Relaxed structures: Ni5Sn

Films of Ni5Sn with (100) faces were cut to different thicknesses. Each has the bulk's composition, and bare surfaces. The in-plane lattice was held at the bulk's, and all atoms relaxed.

Ni5Sn (Cmmm), spin-polarized, relaxed in PBEsol:
{"group": "Cmmm", "cell": {"a": 3.655, "b": 10.616, "c": 3.626}, "sites": [["Ni", "2a", 0, 0, 0], ["Ni", "4i", 0, 0.3256, 0], ["Ni", "4j", 0, 0.1731, 0.5], ["Sn", "2c", 0, 0.5, 0.5]]}

The (100) surface of Ni5Sn (Cmmm), 3.7 Å film, spin-polarized, relaxed in PBEsol:
12
Lattice="10.6157 0 0 0 3.6258 0 0 0 14.8278" pbc="T T F"
Sn 0 1.813 5.977
Ni 1.929 0 6.497
Ni 8.687 0 6.497
Ni 3.651 1.813 6.804
Ni 6.964 1.813 6.804
Ni 5.308 0 6.888
Ni 0 0 7.939
Ni 1.656 1.813 8.024
Ni 8.959 1.813 8.024
Ni 3.379 0 8.331
Ni 7.237 0 8.331
Sn 5.308 1.813 8.851

The (100) surface of Ni5Sn (Cmmm), 5.5 Å film, spin-polarized, relaxed in PBEsol:
18
Lattice="10.6157 0 0 0 3.6258 0 0 0 16.6556" pbc="T T F"
Sn 0 1.813 6.278
Ni 5.308 0 6.557
Ni 3.443 1.813 6.618
Ni 7.173 1.813 6.618
Ni 1.799 0 6.655
Ni 8.816 0 6.655
Ni 0 0 8.328
Ni 3.457 0 8.328
Ni 7.159 0 8.328
Ni 1.738 1.813 8.328
Sn 5.308 1.813 8.328
Ni 8.878 1.813 8.328
Ni 1.799 0 10
Ni 8.816 0 10
Ni 3.443 1.813 10.037
Ni 7.173 1.813 10.037
Ni 5.308 0 10.099
Sn 0 1.813 10.378

The (100) surface of Ni5Sn (Cmmm), 7.3 Å film, spin-polarized, relaxed in PBEsol:
24
Lattice="10.6157 0 0 0 3.6258 0 0 0 18.4834" pbc="T T F"
Sn 0 1.813 6.278
Ni 1.836 0 6.649
Ni 5.308 0 6.565
Ni 8.779 0 6.649
Ni 3.476 1.813 6.616
Ni 7.14 1.813 6.616
Ni 0 0 8.283
Ni 1.804 1.813 8.308
Sn 5.308 1.813 8.344
Ni 8.812 1.813 8.308
Ni 3.469 0 8.357
Ni 7.147 0 8.357
Ni 1.839 0 10.126
Ni 8.776 0 10.126
Sn 0 1.813 10.139
Ni 5.308 0 10.201
Ni 3.504 1.813 10.175
Ni 7.112 1.813 10.175
Ni 3.471 0 11.835
Ni 7.144 0 11.835
Ni 0 0 11.918
Ni 1.832 1.813 11.867
Ni 8.784 1.813 11.867
Sn 5.308 1.813 12.205
